Tetragonal Hf4CN from first principles

This crystal was modelled from Ti4CN (I-4m2; itself made from Ti2N by substitution) by replacing Ti by Hf.

We optimised the atoms and lattice with plane-wave PBEsol in VASP, keeping the symmetry. For comparison we relaxed it with the machine-learned potential MACE-MPA-0.

Computing times, on virtual CPUs of a shared server
Method | k-points | One run
PBEsol (VASP) | 13×13×13 | 2.7 min on 4 CPUs
MACE-MPA-0 | n/a | under 1 s on 1 CPU
One run is the wall time to compute the 6-atom cell from scratch, at fixed geometry with those k-points, plus any analysis of its bands, orbitals and charges, which differs between methods.

The density of states is a broadened average over interpolated bands, and can be 20% or more from the value at the Fermi level itself. The formation energy's elemental references include diamond-cubic C.

Property | PBEsol | MACE-MPA-0
Formation energy (eV/atom) | −1.037 | −0.966
Volume per atom (Å³) | 15.66 | 15.89
Bulk modulus (GPa) | n/a | 170
Density of states within 0.4 eV of E_F (states/eV per atom) | 0.45 | n/a

It has no band gap in PBEsol, and the states at the Fermi level are mainly Hf d.

At 0 K, MACE-MPA-0 finds no imaginary vibration in a supercell of 48 atoms.

The crystal is tetragonal (I-4m2). Its primitive cell in JSON:
{"lattice_angstrom": [[-2.2367, 2.2367, 4.6946], [2.2367, -2.2367, 4.6946], [2.2367, 2.2367, -4.6946]], "species": ["C", "N", "Hf", "Hf", "Hf", "Hf"], "fractional": [[0.75, 0.25, 0.5], [0.0, 0.0, 0.0], [0.9869, 0.4869, 0.5], [0.2356, 0.2356, 0.0], [0.5131, 0.0131, 0.5], [0.7644, 0.7644, 0.0]]}